Relaxed structures: In4SbP3

In In4SbP3, a fraction x of the In atoms was replaced by Ga. Every composition used one cell of 8 atoms with 4 of these sites, and the atoms and the lattice relaxed.

In4SbP3 (P-43m), relaxed in WC (GPAW):
{"group": "P-43m", "cell": {"a": 6.028}, "sites": [["In", "4e", 0.262, 0.262, 0.738], ["P", "3c", 0, 0.5, 0.5], ["Sb", "1a", 0, 0, 0]]}

In4SbP3 (P-43m), relaxed in PBE+D3 (SIESTA):
{"group": "P-43m", "cell": {"a": 6.114}, "sites": [["In", "4e", 0.262, 0.262, 0.738], ["P", "3c", 0, 0.5, 0.5], ["Sb", "1a", 0, 0, 0]]}

In3GaSbP3 (R3m), relaxed in PBE (VASP):
{"group": "R3m", "cell": {"a": 8.49, "c": 10.483}, "sites": [["Ga", "3a", 0, 0, 0.9869], ["In", "9b", 0.1742, 0.3484, 0.3387], ["P", "9b", 0.1736, 0.3472, 0.5861], ["Sb", "3a", 0, 0, 0.2386]]}

In3GaSbP3 (R3m), relaxed in WC (GPAW):
{"group": "R3m", "cell": {"a": 8.369, "c": 10.307}, "sites": [["Ga", "3a", 0, 0, 0.9876], ["In", "9b", 0.1741, 0.3483, 0.3383], ["P", "9b", 0.1729, 0.3459, 0.5861], ["Sb", "3a", 0, 0, 0.2392]]}

In2Ga2SbP3 (Cmm2), relaxed in PBE (VASP):
{"group": "Cmm2", "cell": {"a": 8.287, "b": 8.37, "c": 5.948}, "sites": [["Ga", "4e", 0, 0.2636, 0.4892], ["In", "4d", 0.239, 0.5, 0.0138], ["P", "2b", 0, 0.5, 0.7285], ["P", "4c", 0.25, 0.25, 0.2686], ["Sb", "2a", 0, 0, 0.7283]]}

In2Ga2SbP3 (Cmm2), relaxed in WC (GPAW):
{"group": "Cmm2", "cell": {"a": 8.202, "b": 8.258, "c": 5.859}, "sites": [["Ga", "4e", 0, 0.2623, 0.4894], ["In", "4d", 0.2384, 0.5, 0.0131], ["P", "2b", 0, 0.5, 0.7301], ["P", "4c", 0.25, 0.25, 0.2672], ["Sb", "2a", 0, 0, 0.7305]]}

In2Ga2SbP3 (Cmm2), relaxed in PBE+D3 (SIESTA):
{"group": "Cmm2", "cell": {"a": 8.279, "b": 8.349, "c": 5.932}, "sites": [["Ga", "4e", 0, 0.2626, 0.489], ["In", "4d", 0.2376, 0.5, 0.0135], ["P", "2b", 0, 0.5, 0.7276], ["P", "4c", 0.25, 0.25, 0.2682], ["Sb", "2a", 0, 0, 0.7309]]}

InGa3SbP3 (R3m), relaxed in PBE (VASP):
{"group": "R3m", "cell": {"a": 8.209, "c": 10.01}, "sites": [["Ga", "9b", 0.1748, 0.3496, 0.3369], ["In", "3a", 0, 0, 0.9865], ["P", "9b", 0.0137, 0.5068, 0.248], ["Sb", "3a", 0, 0, 0.2588]]}

InGa3SbP3 (R3m), relaxed in WC (GPAW):
{"group": "R3m", "cell": {"a": 8.121, "c": 9.911}, "sites": [["Ga", "9b", 0.1742, 0.3485, 0.337], ["In", "3a", 0, 0, 0.9864], ["P", "9b", 0.0126, 0.5063, 0.2481], ["Sb", "3a", 0, 0, 0.2581]]}

Ga4SbP3 (P-43m), relaxed in PBE (VASP):
{"group": "P-43m", "cell": {"a": 5.683}, "sites": [["Ga", "4e", 0.2623, 0.2623, 0.7377], ["P", "3c", 0, 0.5, 0.5], ["Sb", "1a", 0, 0, 0]]}

Ga4SbP3 (P-43m), relaxed in WC (GPAW):
{"group": "P-43m", "cell": {"a": 5.639}, "sites": [["Ga", "4e", 0.2617, 0.2617, 0.7383], ["P", "3c", 0, 0.5, 0.5], ["Sb", "1a", 0, 0, 0]]}
